Relaxed structures: IrCoSi2

Films of IrCoSi2 with (010) faces were cut to different thicknesses. Each has the bulk's composition, and bare surfaces. Indices refer to the conventional cell of the ordered crystal (Pmc21). The in-plane lattice was held at the bulk's, and all atoms relaxed.

The (010) surface of IrCoSi2 (Pmc21), 6.2 Å film, relaxed in PBE (VASP):
8
Lattice="5.491 0 0 0 3.0246 0 0 0 18.4908" pbc="T T F"
Ir 2.815 0 6.688
Si 4.426 1.512 7.42
Si 1.04 0 8.147
Co 2.7 1.512 9.047
Co 5.446 1.512 9.443
Si 3.785 0 10.344
Si 1.681 1.512 11.071
Ir 0.07 0 11.803

The (010) surface of IrCoSi2 (Pmc21), 12.4 Å film, relaxed in PBE (VASP):
16
Lattice="5.491 0 0 0 3.0246 0 0 0 24.7056" pbc="T T F"
Ir 2.828 0 6.689
Si 4.461 1.512 7.405
Si 1.037 0 8.15
Co 2.72 1.512 9.002
Co 5.457 1.512 9.473
Si 3.758 0 10.325
Si 1.716 1.512 11.04
Ir 5.479 0 11.993
Ir 2.733 0 12.713
Si 4.461 1.512 13.666
Si 1.012 0 14.381
Co 2.711 1.512 15.233
Co 5.466 1.512 15.704
Si 3.783 0 16.556
Si 1.715 1.512 17.3
Ir 0.083 0 18.017

The (010) surface of IrCoSi2 (Pmc21), 18.6 Å film, relaxed in PBE (VASP):
24
Lattice="5.491 0 0 0 3.0246 0 0 0 30.9204" pbc="T T F"
Ir 2.837 0 6.688
Si 4.465 1.512 7.407
Si 1.043 0 8.146
Co 2.726 1.512 9.001
Co 5.463 1.512 9.473
Si 3.764 0 10.322
Si 1.722 1.512 11.036
Ir 5.484 0 11.994
Ir 2.736 0 12.716
Si 4.472 1.512 13.657
Si 1.01 0 14.391
Co 2.713 1.512 15.195
Co 5.458 1.512 15.725
Si 3.756 0 16.529
Si 1.727 1.512 17.264
Ir 5.481 0 18.205
Ir 2.739 0 18.927
Si 4.468 1.512 19.884
Si 1.019 0 20.598
Co 2.717 1.512 21.448
Co 5.471 1.512 21.919
Si 3.789 0 22.774
Si 1.72 1.512 23.513
Ir 0.092 0 24.232
